Relaxed structures: ScIn2AlN4

In ScIn2AlN4, every In atom was replaced by Ga or Y. Each began in the structure of ScIn2AlN4, and the atoms and the lattice relaxed within its symmetry.

ScIn2AlN4 (Cmmm), relaxed in vdW-DF-cx (SIESTA):
{"group": "Cmmm", "cell": {"a": 6.374, "b": 9.015, "c": 3.204}, "sites": [["Al", "2b", 0, 0.5, 0], ["In", "4f", 0.25, 0.25, 0.5], ["N", "4h", 0.243, 0.5, 0.5], ["N", "4i", 0, 0.2648, 0], ["Sc", "2a", 0, 0, 0]]}

ScY2AlN4 (Cmmm), unstable to distortion according to a learned potential, relaxed in vdW-DF-cx (SIESTA):
{"group": "Cmmm", "cell": {"a": 6.532, "b": 9.416, "c": 3.266}, "sites": [["Al", "2b", 0, 0.5, 0], ["N", "4h", 0.2286, 0.5, 0.5], ["N", "4i", 0, 0.2359, 0], ["Sc", "2a", 0, 0, 0], ["Y", "4f", 0.25, 0.25, 0.5]]}

ScGa2AlN4 (Cmmm), held on the lattice of ScIn2AlN4, relaxed in PBEsol (VASP):
{"group": "Cmmm", "cell": {"a": 6.328, "b": 8.947, "c": 3.183}, "sites": [["Al", "2b", 0, 0.5, 0], ["Ga", "4f", 0.25, 0.25, 0.5], ["N", "4h", 0.2394, 0.5, 0.5], ["N", "4i", 0, 0.2622, 0], ["Sc", "2a", 0, 0, 0]]}
